Y2CoOsO7 (Imma)

The starting structure is that of Gd2CrSbO7 (Imma), with Cr replaced by Co, Gd replaced by Y, and Sb replaced by Os.

VASP relaxed the atoms and the lattice in PBE+U, with PBE PAW potentials (O, Co, Y_sv, Os), a 520 eV cutoff, Gaussian smearing of 0.05 eV, U = 3.32 eV on Co d and 4×4×4 k-points along the computed cell's own vectors. r2SCAN was run once at that geometry, with no U, from the same starting spins. The spins are collinear and spin–orbit coupling is left out, so no moment has an orbital part. An atom's moment is the part within a sphere round it, so the atoms' moments needn't add up to the cell's. In a test, such moments on V to Ni lay typically 0.2 to 0.4 μB from measured ordered moments. In a test, a search of spin orders like the one below ended with antiparallel spins for three in four known antiferromagnets, and with parallel ones for seven in eight ferromagnets.

Computing times, on virtual CPUs of a shared Intel Xeon server
Method | k-points | Work | Runs | Total CPU time
PBE+U (VASP) | 4×4×4 | 1 cell of 22 atoms, relaxed | 10 | 22 h
r2SCAN (VASP) | 4×4×4 | 1 cell of 22 atoms, fixed geometry | 1 | 8.3 h
A total includes any relaxation, mostly from another method's geometry, and further runs for band edges, spin states, other properties or references, whose cells and meshes can differ.

In a metal, r2SCAN tends to overstate moments. The PBE+U formation energy is against the pure elements, each relaxed by the same method but with no U on Co. It includes the fitted corrections of Wang et al. (2021) that the Materials Project uses: −0.687 eV for each O and −1.638 eV for each Co. In a test on known compounds, such values lay typically 0.05 eV per atom from measured enthalpies, and over 0.18 in one case of ten. It doesn't show whether the crystal is stable against other compounds.

The crystal is orthorhombic, Imma (No. 74), with a = 7.123 Å, b = 7.280 Å, c = 10.237 Å. These and the sites are of the conventional cell, and the computed one has 22 atoms.

Element | Site | Position | Spin moment in PBE+U (μB) | Spin moment in r2SCAN (μB)
O | 4e | 0, 1/4, 0.1605 | 0.24 | 0.19
O | 4e | 0, 1/4, 0.5825 | −0.07 | 0.07
O | 16j | 0.2962, 0.0358, 0.1256 | −0.04 | 0.09
O | 4e | 0, 3/4, 0.1255 | 0.00 | 0.00
Co | 4c | 1/4, 1/4, 1/4 | 2.99 | 2.74
Y | 4d | 1/4, 1/4, 3/4 | −0.06 | 0.04
Y | 4a | 0, 0, 0 | 0.00 | 0.01
Os | 4b | 0, 0, 1/2 | −1.89 | 0.74

Property | Method and value
Net spin moment of the 22-atom cell | PBE+U gives 2.03 μB, r2SCAN gives 8.44 μB
Formation energy | PBE+U gives −2.585 eV/atom
Volume | PBE+U gives 12.06 Å³ per atom

In PBE+U the state given has antiparallel spins that don't cancel, and no gap or one of under 0.1 eV. Its spins started with sizes of 4 μB on Co and 1 μB on Os. The crystal was first relaxed from a start with parallel spins, and two other patterns of signs were then tried at that geometry. The first state is the one given. The nearest other had antiparallel spins that cancel, and lay 30 meV per atom of Co or Os above it. An order that wasn't tried may lie lower. The same was done from low starting moments on Co, which ended 29 meV per atom higher, with no moment on Co. The relaxation kept the symmetry of the atoms and their starting spins. Any distortions of under 0.02 Å were then averaged out. r2SCAN reached another spin state than PBE+U did.